Computed properties of CsYW2O8 (P-3m1)

This crystal was modelled from RbInW2O8 (P-3m1) by replacing Rb by Cs, then replacing In by Y.

r2SCAN: meta-GGA DFT (our DFT code), gave the structure
HSE06: hybrid DFT (VASP), relaxed for itself
PBEsol: plane-wave DFT (our DFT code), relaxed for itself

Computing times, on virtual CPUs of a shared AMD EPYC server
Method | k-points | One run
r2SCAN (our DFT code) | 5×5×4 | 36 s on 1 CPU
PBEsol (our DFT code) | 5×5×4 | 22 s on 1 CPU
r2SCAN (our DFT code, second run) | 5×5×4 | 30 s on 1 CPU
PBE0 (VASP) | 3×3×2 | not given
HSE06 (VASP) | 3×3×2 | not given
One run is the wall time to compute the 12-atom cell from scratch, at fixed geometry with those k-points, plus any analysis of its bands, orbitals and charges, which differs between methods. Semilocal runs correct the energies, forces and stresses of PBE0 (VASP) and HSE06 (VASP) for a coarse k-mesh, and a single run's time leaves them out.

Spin-orbit coupling is left out of the properties listed below, though the crystal holds W. The HSE06 k-mesh is coarse, which can put its gap about 0.05 eV off.

data_CsYW2O8
_symmetry_space_group_name_H-M 'P-3m1'
_symmetry_Int_Tables_number 164
_cell_length_a 6.029
_cell_length_b 6.029
_cell_length_c 8.199
_cell_angle_alpha 90
_cell_angle_beta 90
_cell_angle_gamma 120
loop_
_atom_site_label
_atom_site_fract_x
_atom_site_fract_y
_atom_site_fract_z
O1 0.3333 0.6667 0.0526
O2 0.1709 0.3417 0.3342
Cs1 0 0 0
Y1 0 0 0.5
W1 0.3333 0.6667 0.2646

Property | r2SCAN | HSE06 | PBEsol
Band gap (eV) | 5.11 | 6.20 | 4.58
Formation energy (eV/atom) | −2.740 | −2.604 | −2.577
Volume per atom (Å³) | 21.51 | 22.08 | 21.26
Mean static permittivity | 6.1 | n/a | 6.9
Bulk modulus (GPa) | n/a | n/a | 23
Harmonic-mean electron mass (m_e) | 1.177 | 1.114 | 1.129

In r2SCAN the gap is indirect; the valence edge is mainly O p; the conduction edge is mainly W d and Y d. BLYP in the program Quantum ESPRESSO disagrees on the volume per atom, giving 24.04 Å³.

At 0 K, r2SCAN finds no imaginary vibration at the zone centre.